Crystal record: In2Al3N3P2 (R3m)

This crystal was built from Ga2Al3N3P2 (R3m; itself made from AlN by substitution) by replacing Ga by In.

How was it computed?
We optimised the atoms and lattice with plane-wave r2SCAN in VASP, keeping the symmetry. For comparison we relaxed it with PBEsol (VASP) and the machine-learned potential SevenNet-0.

Computing times, on virtual CPUs of a shared AMD EPYC server
Method | k-points | One run
r2SCAN (VASP) | 10×10×10 | 4.1 min on 4 CPUs
PBEsol (VASP) | 10×10×10 | 3.9 min on 2 CPUs
SCAN (VASP) | 10×10×10 | 7.2 min on 6 CPUs
MS0 (VASP) | 10×10×10 | 2.8 min on 8 CPUs
HSE06 (VASP) | 10×10×10 | 3.8 h on 16 CPUs
SevenNet-0 | n/a | under 1 s on 1 CPU
One run is the wall time to compute the 10-atom cell from scratch, at fixed geometry with those k-points, plus any analysis of its bands, orbitals and charges, which differs between methods. HSE06 (VASP) takes its exact exchange from every second k-point along each axis.

The formation energy's elemental references include orthorhombic P. Optical values are for the mean permittivity over polarisations, from direct transitions, broadened by 0.1 eV or more, and lack excitons, local fields and phonons. They have a k-mesh of their own (14×14×14), which can leave them a few per cent off. Free electrons have Gaussian fillings of 0.2 eV here, and an assumed damping of 0.1 eV. In tests on transparent crystals, the index at 589 nm was typically 11% too high in PBEsol and 6% too high in r2SCAN. In tests on known metals, the reflectance of orange or red light was typically 5 points off, but up to 30 in coloured ones such as copper and gold. In tests on known crystals, the index and extinction at 193 nm were typically 0.1 off, and at times 0.6.

Where are the atoms?
data_In2Al3N3P2
_symmetry_space_group_name_H-M 'R3m'
_symmetry_Int_Tables_number 160
_cell_length_a 3.515
_cell_length_b 3.515
_cell_length_c 44.723
_cell_angle_alpha 90
_cell_angle_beta 90
_cell_angle_gamma 120
loop_
_atom_site_label
_atom_site_fract_x
_atom_site_fract_y
_atom_site_fract_z
N1 0 0 0.0503
N2 0 0 0.8554
N3 0 0 0.2425
Al1 0 0 0.8131
Al2 0 0 0.2003
Al3 0 0 0.5875
P1 0 0 0.4575
P2 0 0 0.6398
In1 0 0 0.0027
In2 0 0 0.4009

What does the calculation predict?
Property | r2SCAN | PBEsol | SevenNet-0
Formation energy (eV/atom) | −0.517 | −0.409 | −0.392
Volume per atom (Å³) | 15.95 | 15.85 | 15.85
Reflectance at 589 nm (%) | 19.5 | 22.3 | n/a
Refractive index at 589 nm | 2.58 | 2.77 | n/a
Extinction coefficient at 193 nm | 2.14 | 2.25 | n/a
Bulk modulus (GPa) | n/a | n/a | 81

It has no band gap in r2SCAN. It has none in HSE06 either.

What is known of its stability?
At 0 K, SevenNet-0 finds it unstable, with imaginary vibration in a supercell of 40 atoms (down to 95i cm⁻¹).